Computed properties of Hg2BiBr (R-3m)

This crystal was modelled from Mg2PBr (R-3m; itself made from MgS by substitution) by replacing Mg by Hg, then replacing P by Bi.

We optimised the atoms and lattice with plane-wave PBE, keeping the symmetry. For comparison we relaxed it with the machine-learned potential MACE-MPA-0 and r2SCAN.

Computing times, on virtual CPUs of a shared Intel Xeon (Granite Rapids) server
Method | k-points | One run
PBE | 11×11×11 | 2 min on 1 CPU
r2SCAN | 11×11×11 | 74 s on 1 CPU
MACE-MPA-0 | n/a | under 1 s on 1 CPU
One run is the wall time to compute the 4-atom cell from scratch, at fixed geometry with those k-points, plus any analysis of its bands, orbitals and charges, which differs between methods.

A machine-learned potential finds that this structure, once disturbed, distorts and gains at least 66 meV per atom. The density of states is a broadened average over interpolated bands, and can be 20% or more from the value at the Fermi level itself. The formation energy's elemental references include the Br2 molecule. The Fermi velocity is from interpolated bands, which at times puts it 10 to 20% too low.

Trigonal, R-3m (No. 166, hexagonal axes), with a = 4.439 Å, c = 22.024 Å
Hg 6c (0, 0, 0.2426)
Bi 3b (0, 0, 1/2)
Br 3a (0, 0, 0)

Property | PBE | MACE-MPA-0 | r2SCAN
Formation energy (eV/atom) | −0.098 | −0.118 | −0.134
Volume per atom (Å³) | 31.33 | 30.75 | 30.24
Density of states at E_F (states/eV per atom) | 0.47 | n/a | 0.41
Highest phonon at Γ (cm⁻¹) | 74 | 64 | n/a
Mean Fermi velocity (10⁵ m/s) | 5.7 | n/a | 6.3

It has no band gap in PBE.

At 0 K, PBE finds no imaginary vibration at the zone centre, though MACE-MPA-0 finds it unstable, with imaginary vibration at the zone centre (down to 37i cm⁻¹).